Relaxed structures: MoWTe4

One point defect at a time was put into MoWTe4: Te vacancy (next to 3 W); W-on-Te antisite (next to 3 W). The perfect cell has 24 atoms. Its lattice was held, and the atoms relaxed.

A neutral W-on-Te antisite (next to 3 W) in MoWTe4 (P-6m2), 24-atom cell, spin-polarized, relaxed in rev-vdW-DF2 (VASP):
{"group": "P3m1", "cell": {"a": 7.07, "c": 14.091}, "sites": [["Mo", "1a", 0, 0, 0.4981], ["Mo", "3d", 0.5008, 0.0015, 0.4949], ["Te", "1a", 0, 0, 0.8585], ["Te", "1c", "2/3", "1/3", 0.3659], ["Te", "1c", "2/3", "1/3", 0.6253], ["Te", "3d", 0.0019, 0.501, 0.1314], ["Te", "3d", 0.0039, 0.5019, 0.8775], ["Te", "3d", 0.1643, 0.3287, 0.367], ["Te", "3d", 0.1681, 0.3361, 0.6249], ["W", "1a", 0, 0, 0.1331], ["W", "1c", "2/3", "1/3", 0.004], ["W", "3d", 0.1445, 0.289, 0.0094]]}
